Relaxed structures: BaZnPF

Films of BaZnPF with (100) faces were cut to different thicknesses. Each has the bulk's composition, and bare surfaces. The in-plane lattice was held at the bulk's, and all atoms relaxed.

BaZnPF (P4/nmm), relaxed in PBE (GPAW):
{"group": "P4/nmm", "origin": 2, "cell": {"a": 4.18, "c": 9.564}, "sites": [["Ba", "2c", 0.25, 0.25, 0.6697], ["F", "2b", 0.25, 0.75, 0.5], ["P", "2c", 0.25, 0.25, 0.1475], ["Zn", "2a", 0.25, 0.75, 0]]}

BaZnPF (P4/nmm), relaxed in vdW-DF2 (SIESTA):
{"group": "P4/nmm", "origin": 2, "cell": {"a": 4.293, "c": 9.661}, "sites": [["Ba", "2c", 0.25, 0.25, 0.6676], ["F", "2b", 0.25, 0.75, 0.5], ["P", "2c", 0.25, 0.25, 0.1524], ["Zn", "2a", 0.25, 0.75, 0]]}

The (100) surface of BaZnPF (P4/nmm), 4.2 Å film, relaxed in PBE (GPAW):
8
Lattice="4.1792 0 0 0 9.5651 0 0 0 15.0856" pbc="T T F"
P 2.09 8.35 6.35
F 0 4.389 6.457
Zn 0 9.495 6.637
Ba 2.09 3.084 7.135
Ba 0 6.481 7.951
Zn 2.09 0.07 8.449
F 2.09 5.176 8.628
P 0 1.215 8.736

The (100) surface of BaZnPF (P4/nmm), 4.2 Å film, relaxed in vdW-DF2 (SIESTA):
8
Lattice="4.2925 0 0 0 9.6626 0 0 0 15.0856" pbc="T T F"
P 2.146 8.376 6.345
F 0 4.461 6.431
Zn 0 9.619 6.573
Ba 2.146 3.137 7.06
Ba 0 6.525 8.025
Zn 2.146 0.043 8.513
P 0 1.287 8.741
F 2.146 5.201 8.655

The (100) surface of BaZnPF (P4/nmm), 6.3 Å film, relaxed in PBE (GPAW):
12
Lattice="4.1792 0 0 0 9.5651 0 0 0 17.1711" pbc="T T F"
F 0 4.543 6.409
P 2.09 8.445 6.4
Ba 2.09 3.121 6.555
Zn 0 9.453 6.735
P 0 1.628 8.586
F 2.09 4.799 8.586
Ba 0 6.376 8.586
Zn 2.09 9.553 8.586
Zn 0 9.453 10.436
Ba 2.09 3.121 10.616
F 0 4.543 10.762
P 2.09 8.445 10.771

The (100) surface of BaZnPF (P4/nmm), 6.3 Å film, relaxed in vdW-DF2 (SIESTA):
12
Lattice="4.2925 0 0 0 9.6626 0 0 0 17.1711" pbc="T T F"
P 2.146 8.479 6.327
F 0 4.616 6.386
Ba 2.146 3.183 6.525
Zn 0 9.566 6.628
P 0 1.678 8.586
F 2.146 4.862 8.586
Ba 0 6.415 8.586
Zn 2.146 9.586 8.586
Zn 0 9.566 10.543
Ba 2.146 3.183 10.647
F 0 4.616 10.785
P 2.146 8.479 10.844

The (100) surface of BaZnPF (P4/nmm), 8.3 Å film, relaxed in PBE (GPAW):
16
Lattice="4.1792 0 0 0 9.5651 0 0 0 19.2567" pbc="T T F"
F 0 4.357 6.308
P 2.09 8.476 6.489
Ba 2.09 2.947 6.63
Zn 0 9.493 6.825
Ba 0 6.286 8.31
F 2.09 4.696 8.523
Zn 2.09 0.02 8.684
P 0 1.564 8.713
P 2.09 8.001 10.544
Zn 0 9.545 10.573
F 0 4.869 10.734
Ba 2.09 3.279 10.947
Zn 2.09 0.072 12.431
Ba 0 6.618 12.627
P 0 1.089 12.767
F 2.09 5.208 12.948

The (100) surface of BaZnPF (P4/nmm), 8.3 Å film, relaxed in vdW-DF2 (SIESTA):
16
Lattice="4.2925 0 0 0 9.6626 0 0 0 19.2567" pbc="T T F"
F 0 4.45 6.265
P 2.146 8.499 6.393
Ba 2.146 3.042 6.569
Zn 0 9.606 6.685
Ba 0 6.353 8.316
F 2.146 4.765 8.521
Zn 2.146 9.633 8.644
P 0 1.614 8.659
Zn 0 0.03 10.613
P 2.146 8.049 10.598
F 0 4.897 10.735
Ba 2.146 3.309 10.94
Zn 2.146 0.057 12.572
Ba 0 6.621 12.688
P 0 1.163 12.864
F 2.146 5.213 12.992
